Gd4NiAs (P4/mcc)

The starting structure is that of Hf4NiP (P4/mcc), with Hf replaced by Gd, and P replaced by As.

VASP relaxed the atoms and the lattice in PBE+U, with PBE PAW potentials (Ni_pv, As, Gd), a 520 eV cutoff, Gaussian smearing of 0.1 eV, U = 6 eV on Gd f and 4×4×4 k-points along the computed cell's own vectors. The spins are collinear and spin–orbit coupling is left out, so no moment has an orbital part. An atom's moment is the part within a sphere round it, so the atoms' moments needn't add up to the cell's. In a test, a search of spin orders like the one below ended with antiparallel spins for three in four known antiferromagnets, and with parallel ones for seven in eight ferromagnets.

Computing times, on virtual CPUs of a shared server
Method | k-points | Work | Runs | Total CPU time
PBE+U (VASP) | 4×4×4 | 1 cell of 12 atoms, relaxed | 6 | 46 h
A total includes any relaxation, mostly from another method's geometry, and further runs for band edges, spin states, other properties or references, whose cells and meshes can differ.

The PBE+U formation energy is against the pure elements, each relaxed by the same method, and has no fitted corrections. In a test on known compounds, such values lay typically 0.05 eV per atom from measured enthalpies, and over 0.18 in one case of ten. It doesn't show whether the crystal is stable against other compounds.

The crystal is tetragonal (P4/mcc). Its 12-atom cell in fractional coordinates:
a, b, c = 6.969, 6.969, 6.401 Å; α, β, γ = 90°, 90°, 90°
Ni 0 0 0.25
Ni 0 0 0.75
As 0.5 0.5 0.25
As 0.5 0.5 0.75
Gd 0.1699 0.6802 0.5
Gd 0.8301 0.3198 0.5
Gd 0.6802 0.8301 0.5
Gd 0.3198 0.1699 0.5
Gd 0.1699 0.3198 0
Gd 0.8301 0.6802 0
Gd 0.6802 0.1699 0
Gd 0.3198 0.8301 0

Spin moments in μB, in the same order of atoms:
PBE+U: −0.15 −0.15 −0.06 −0.06 7.10 7.10 7.10 7.10 7.10 7.10 7.10 7.10

Net spin moment of the 12-atom cell: PBE+U gives 61.98 μB
Formation energy: PBE+U gives −0.519 eV/atom
Volume: PBE+U gives 25.91 Å³ per atom

In PBE+U the state given has antiparallel spins that don't cancel, and no gap or one of under 0.1 eV. Its spins started with sizes of 1.5 μB on Ni and 7 μB on Gd. The crystal was first relaxed from a start with the spin of Gd opposed to those of the 3d metals, and two other patterns of signs were then tried at that geometry. The first state is the one given. The nearest other had antiparallel spins that cancel, and lay 65 meV per atom of Gd above it. An order that wasn't tried may lie lower. The relaxation kept the symmetry of the atoms and their starting spins. Any distortions of under 0.02 Å were then averaged out.